Relaxed structures: NiCu2

In NiCu2, a fraction x of the Cu atoms was replaced by Ag. Every composition used one cell of 6 atoms with 4 of these sites, and the atoms and the lattice relaxed.

NiCu2 (Fmmm), relaxed in PBEsol (GPAW):
{"group": "Fmmm", "cell": {"a": 3.531, "b": 3.531, "c": 10.613}, "sites": [["Cu", "8i", 0, 0, 0.1644], ["Ni", "4b", 0, 0, 0.5]]}

NiCu2 (Fmmm), relaxed in PBE (SIESTA):
{"group": "Fmmm", "cell": {"a": 3.58, "b": 3.581, "c": 10.773}, "sites": [["Cu", "8i", 0, 0, 0.1648], ["Ni", "4b", 0, 0, 0.5]]}

Ni2Cu3Ag (Amm2), relaxed in PBE (SIESTA):
{"group": "Amm2", "cell": {"a": 3.686, "b": 3.69, "c": 11.062}, "sites": [["Ag", "2a", 0, 0, 0.1668], ["Cu", "2a", 0, 0, 0.8414], ["Cu", "2b", 0.5, 0, 0.342], ["Cu", "2b", 0.5, 0, 0.6616], ["Ni", "2a", 0, 0, 0.494], ["Ni", "2b", 0.5, 0, 0.9942]]}

NiCuAg (Cmcm), relaxed in PBE (SIESTA):
{"group": "Cmcm", "cell": {"a": 3.677, "b": 11.549, "c": 3.836}, "sites": [["Ag", "4c", 0, 0.4125, 0.75], ["Cu", "4c", 0, 0.0963, 0.75], ["Ni", "4c", 0, 0.251, 0.25]]}

Ni2CuAg3 (Amm2), relaxed in PBE (SIESTA):
{"group": "Amm2", "cell": {"a": 3.9, "b": 3.908, "c": 11.466}, "sites": [["Ag", "2a", 0, 0, 0.1601], ["Ag", "2a", 0, 0, 0.8414], ["Ag", "2b", 0.5, 0, 0.6587], ["Cu", "2b", 0.5, 0, 0.3506], ["Ni", "2a", 0, 0, 0.4946], ["Ni", "2b", 0.5, 0, 0.9945]]}

NiAg2 (Fmmm), relaxed in PBEsol (GPAW):
{"group": "Fmmm", "cell": {"a": 3.916, "b": 3.917, "c": 11.336}, "sites": [["Ag", "8i", 0, 0, 0.1566], ["Ni", "4b", 0, 0, 0.5]]}

NiAg2 (Fmmm), relaxed in PBE (SIESTA):
{"group": "Fmmm", "cell": {"a": 4.004, "b": 4.011, "c": 11.579}, "sites": [["Ag", "8i", 0, 0, 0.1558], ["Ni", "4b", 0, 0, 0.5]]}
